Relaxed structures: Nb4FeP

One point defect at a time was put into Nb4FeP: P-on-Fe antisite; Nb-on-Fe antisite. The perfect cell has 24 atoms. Its lattice was held, and the atoms relaxed.

A neutral P-on-Fe antisite in Nb4FeP (P4/mcc), 24-atom cell, relaxed in r2SCAN:
{"group": "I422", "cell": {"a": 8.614, "c": 10.175}, "sites": [["Fe", "2a", 0, 0, 0], ["Fe", "4e", 0, 0, 0.2502], ["Nb", "16k", 0.0858, 0.2478, 0.6267], ["Nb", "16k", 0.0879, 0.2456, 0.1243], ["P", "2b", 0, 0, 0.5], ["P", "4c", 0, 0.5, 0], ["P", "4d", 0, 0.5, 0.25]]}

A neutral P-on-Fe antisite in Nb4FeP (P4/mcc), 24-atom cell, relaxed in PBEsol:
{"group": "I422", "cell": {"a": 8.548, "c": 10.078}, "sites": [["Fe", "2a", 0, 0, 0], ["Fe", "4e", 0, 0, 0.2489], ["Nb", "16k", 0.0862, 0.248, 0.6265], ["Nb", "16k", 0.0882, 0.2474, 0.1242], ["P", "2b", 0, 0, 0.5], ["P", "4c", 0, 0.5, 0], ["P", "4d", 0, 0.5, 0.25]]}

A neutral Nb-on-Fe antisite in Nb4FeP (P4/mcc), 24-atom cell, relaxed in r2SCAN:
{"group": "I422", "cell": {"a": 8.614, "c": 10.175}, "sites": [["Fe", "2a", 0, 0, 0], ["Fe", "4e", 0, 0, 0.2477], ["Nb", "2b", 0, 0, 0.5], ["Nb", "16k", 0.0873, 0.2456, 0.1246], ["Nb", "16k", 0.0907, 0.258, 0.6297], ["P", "4c", 0, 0.5, 0], ["P", "4d", 0, 0.5, 0.25]]}

A neutral Nb-on-Fe antisite in Nb4FeP (P4/mcc), 24-atom cell, relaxed in PBEsol:
{"group": "I422", "cell": {"a": 8.548, "c": 10.078}, "sites": [["Fe", "2a", 0, 0, 0], ["Fe", "4e", 0, 0, 0.2472], ["Nb", "2b", 0, 0, 0.5], ["Nb", "16k", 0.0877, 0.2471, 0.1243], ["Nb", "16k", 0.0905, 0.2579, 0.6297], ["P", "4c", 0, 0.5, 0], ["P", "4d", 0, 0.5, 0.25]]}
